Crystal record: SrLaCuSTe2 (Cmcm)

SrLaCuSTe2 was built from SrLaAgSTe2 (Cmcm) by replacing Ag by Li, then replacing Li by Cu.

How was it computed?
Structure relaxed by r2SCAN in the program VASP. Also run on that structure: the hybrid HSE06 (VASP). Relaxed separately: PBEsol (VASP) and the machine-learned potential PET-OMat-S.

Computing times, on virtual CPUs of a shared Intel Xeon server
Method | k-points | One run
r2SCAN (VASP) | 7×7×3 | 7.2 min on 16 CPUs
PBEsol (VASP) | 7×7×3 | 4.3 min on 8 CPUs
HSE06 (VASP) | 4×4×2 | 25 min on 16 CPUs
PET-OMat-S | n/a | under 1 s on 1 CPU
One run is the wall time to compute the 12-atom cell from scratch, at fixed geometry with those k-points, plus any analysis of its bands, orbitals and charges, which differs between methods.

Spin-orbit coupling is left out of the properties listed below, though the crystal holds Te. The formation energy's elemental references include the S8 molecule.

Where are the atoms?
Orthorhombic, Cmcm (No. 63), with a = 4.334 Å, b = 14.379 Å, c = 10.976 Å
S 4c (0, 0.0644, 3/4)
Sr 4c (0, 0.2811, 1/4)
Cu 4c (0, 0.5255, 1/4)
Te 8f (0, 0.6508, 0.0744)
La 4a (0, 0, 0)

What does the calculation predict?
Band gap (eV): r2SCAN gives 1.05, HSE06 gives 1.36, PBEsol gives 0.56
Formation energy (eV/atom): r2SCAN gives −1.614, PBEsol gives −1.393, PET-OMat-S gives −1.393
Volume per atom (Å³): r2SCAN gives 28.50, PBEsol gives 27.04, PET-OMat-S gives 28.46
Harmonic-mean electron mass (m_e): r2SCAN gives 0.550, PBEsol gives 0.597
Harmonic-mean hole mass (m_e): r2SCAN gives 0.65, PBEsol gives 0.44

In r2SCAN the gap is indirect; the valence edge is mainly Te p and Cu d. r2SCAN in the program GPAW has no result, as it didn't converge within the allowed steps.

What is known of its stability?
At 0 K, PET-OMat-S finds a vibration that is very soft or unstable.